Sc2Mn2CoAl (C2/m)

Sc2Mn2CoAl was built from Sc2Mn3Al (R-3m) by replacing 33.3% of the Mn by Co in an ordered pattern.

How was it computed?
The geometry is from PBEsol (Quantum ESPRESSO, 40 Ry cutoff) under symmetry constraints. Single-point runs followed with r2SCAN (GPAW). Values from the machine-learned potential PET-OMat-S follow a separate relaxation.

Computing times, on virtual CPUs of a shared Intel Xeon server
Method | k-points | One run
PBEsol (Quantum ESPRESSO) | 9×9×9 | 3.4 min on 16 CPUs
r2SCAN (GPAW) | 9×9×9 | not given
mBEEF (VASP) | 9×9×9 | not given
PET-OMat-S | n/a | under 1 s on 1 CPU
PBEsol+DMFT (w2dynamics) | 8×8×8 | not given
One run is the wall time to compute the 6-atom cell from scratch, at fixed geometry with those k-points, plus any analysis of its bands, orbitals and charges, which differs between methods. DMFT's k-points and times are for primitive cells, which can have fewer atoms, and one run covers its bands and all the iterations of its loop.

The formation energy's elemental references include antiferromagnetic fcc Mn. Bulk Sc2Mn2CoAl was computed with parallel spins. At its relaxed geometry under PBEsol, one antiparallel start ends within 15 meV per magnetic atom, so the true order is left open.

Where are the atoms?
The crystal is monoclinic (C2/m). Its primitive cell in JSON:
{"lattice_angstrom": [[2.3472, 1.5225, 4.1411], [-2.3472, 1.5225, 4.1411], [0.0, -2.8758, 4.0852]], "species": ["Al", "Sc", "Sc", "Co", "Mn", "Mn"], "fractional": [[0.0, 0.0, 0.0], [0.3793, 0.3793, 0.384], [0.6207, 0.6207, 0.616], [0.0, 0.0, 0.5], [0.5, 0.0, 0.0], [0.0, 0.5, 0.0]]}

What does the calculation predict?
Property | Method and value
Formation energy (eV/atom) | PBEsol gives −0.282, PET-OMat-S gives −0.309
Spin moment per atom (μB) | PBEsol gives 0.29, r2SCAN gives 0.64
Volume per atom (Å³) | PBEsol gives 14.18, PET-OMat-S gives 14.78
Bulk modulus (GPa) | PET-OMat-S gives 97

It has no band gap in PBEsol. Dynamical mean-field theory (PBEsol+DMFT in w2dynamics; U = 7.3 eV and J = 0.88 eV on Co d; U = 6 eV and J = 0.76 eV on Mn d) describes the paramagnet at 600 K. Such results depend on U and J. The paramagnet is a metal whose quasiparticles are damped, so its mass enhancement is rough. It has a mass enhancement of 2.0 and unscreened d moments of up to 1.1 μB.

What is known of its stability?
At 0 K, PET-OMat-S finds no imaginary vibration in a supercell of 48 atoms. Its PBEsol energy of mixing from Sc2Mn3Al and Sc2Co3Al in the R-3m structure is +14 meV/atom.